Relaxed structures: Pd6GeSi2

In Pd6GeSi2, every Pd atom was replaced by Ni or Pt. Each began in the structure of Pd6GeSi2, and the atoms and the lattice relaxed within its symmetry.

Pd6GeSi2 (P-62m), relaxed in PBEsol (VASP):
{"group": "P-62m", "cell": {"a": 6.54, "c": 3.451}, "sites": [["Ge", "1a", 0, 0, 0], ["Pd", "3f", 0, 0.3941, 0], ["Pd", "3g", 0, 0.7252, 0.5], ["Si", "2d", "1/3", "2/3", 0.5]]}

Ni6GeSi2 (P-62m), relaxed in PBEsol (VASP):
{"group": "P-62m", "cell": {"a": 6.434, "c": 2.76}, "sites": [["Ge", "1a", 0, 0, 0], ["Ni", "3f", 0, 0.3767, 0], ["Ni", "3g", 0, 0.703, 0.5], ["Si", "2d", "1/3", "2/3", 0.5]]}

Ni6GeSi2 (P31m), held on the lattice of Pd6GeSi2, relaxed in PBEsol (VASP):
{"group": "P31m", "cell": {"a": 6.539, "c": 3.452}, "sites": [["Ge", "1a", 0, 0, 0.5], ["Ni", "3c", 0, 0.3911, 0.5001], ["Ni", "3c", 0, 0.7187, 0], ["Si", "2b", "1/3", "2/3", 0.9998]]}
